Relaxed structures: InGaSb2

One point defect at a time was put into InGaSb2: Sb-on-In antisite; H interstitial. The perfect cell has 36 atoms. Its lattice was held, and the atoms relaxed.

A neutral Sb-on-In antisite in InGaSb2 (P3m1), 36-atom cell, spin-polarized, relaxed in PBEsol (VASP):
{"group": "R3m", "cell": {"a": 13.365, "c": 22.055}, "sites": [["Ga", "9b", 0.2214, 0.4427, 0.392], ["Ga", "9b", 0.2219, 0.4437, 0.7299], ["Ga", "9b", 0.2222, 0.1111, 0.3939], ["In", "3a", 0, 0, 0.2257], ["In", "3a", 0, 0, 0.5579], ["In", "18c", 0.0017, 0.3347, 0.8913], ["Sb", "3a", 0, 0, 0.0976], ["Sb", "3a", 0, 0, 0.4299], ["Sb", "3a", 0, 0, 0.7565], ["Sb", "3a", 0, 0, 0.8928], ["Sb", "9b", 0.2185, 0.4371, 0.6094], ["Sb", "9b", 0.222, 0.111, 0.2733], ["Sb", "9b", 0.222, 0.111, 0.605], ["Sb", "18c", 0.0003, 0.3341, 0.0968]]}

A neutral H interstitial in InGaSb2 (P3m1), 36-atom cell, relaxed in PBEsol (VASP):
37
Lattice="7.7162 -0.0001 7.3516 3.858 6.6825 -7.3516 -3.8581 6.6824 7.3515" pbc="T T T"
Sb 2.593 4.419 -2.765
Sb 2.588 8.851 -2.756
Sb 6.371 6.698 -2.736
In 2.582 4.437 0.059
In 6.447 6.657 0.085
In 2.585 8.865 0.069
Sb 1.298 2.222 1.127
Sb 5.143 4.442 1.127
Sb 9.029 6.636 1.085
Sb 1.303 6.653 1.138
Sb 5.16 8.887 1.107
Sb 1.355 11.104 1.149
Ga 5.118 8.769 3.747
Ga 1.284 2.231 3.787
Ga 5.142 4.458 3.787
Ga 9.029 6.635 3.751
Ga 1.298 6.662 3.802
Ga 1.309 11.114 3.797
H 5.805 12.22 4.272
Sb 6.446 2.286 4.616
Sb 2.582 4.438 4.616
Sb 6.473 6.639 4.596
Sb -1.274 6.665 4.602
Sb 2.581 8.89 4.602
Sb 6.709 10.654 4.755
In 6.444 2.2 7.436
In 2.575 4.449 7.448
In 6.462 6.649 7.421
In -1.306 6.673 7.418
In 2.59 8.923 7.418
In 6.483 11.046 7.547
Sb 1.273 6.705 8.426
Sb 5.156 4.429 8.458
Sb 5.139 8.834 8.5
Ga 1.115 6.978 11.037
Ga 5.279 4.407 11.099
Ga 5.153 8.878 11.149
